Relaxed structures: WP2

A uniaxial stress strained WP2 along [010]. Positive strain is tensile. The atoms and the rest of the lattice relaxed, so that the only stress is the imposed one.

WP2 (C2/m), -3% uniaxial strain along [010], relaxed in PBEsol (VASP):
{"group": "C2/m", "cell": {"a": 8.483, "b": 3.055, "c": 7.512, "beta": 119.12}, "sites": [["P", "4i", 0.1027, 0.5, 0.4002], ["P", "4i", 0.1373, 0, 0.0231], ["W", "4i", 0.1576, 0, 0.7069]]}

WP2 (C2/m), -1.5% uniaxial strain along [010], relaxed in PBEsol (VASP):
{"group": "C2/m", "cell": {"a": 8.472, "b": 3.103, "c": 7.482, "beta": 119.18}, "sites": [["P", "4i", 0.102, 0.5, 0.3998], ["P", "4i", 0.1379, 0, 0.0238], ["W", "4i", 0.1576, 0, 0.7066]]}

WP2 (C2/m), +1.5% uniaxial strain along [010], relaxed in PBEsol (VASP):
{"group": "C2/m", "cell": {"a": 8.452, "b": 3.197, "c": 7.425, "beta": 119.28}, "sites": [["P", "4i", 0.1002, 0.5, 0.3988], ["P", "4i", 0.1391, 0, 0.0253], ["W", "4i", 0.1577, 0, 0.7059]]}

WP2 (C2/m), +3% uniaxial strain along [010], relaxed in PBEsol (VASP):
{"group": "C2/m", "cell": {"a": 8.443, "b": 3.244, "c": 7.397, "beta": 119.33}, "sites": [["P", "4i", 0.0993, 0.5, 0.3982], ["P", "4i", 0.1396, 0, 0.0262], ["W", "4i", 0.1577, 0, 0.7055]]}

WP2 (C2/m), +3% uniaxial strain along [010], other dimensions held, relaxed in PBEsol (VASP):
{"group": "C2/m", "cell": {"a": 8.461, "b": 3.244, "c": 7.453, "beta": 119.23}, "sites": [["P", "4i", 0.0993, 0.5, 0.3986], ["P", "4i", 0.1399, 0, 0.0262], ["W", "4i", 0.1575, 0, 0.7057]]}
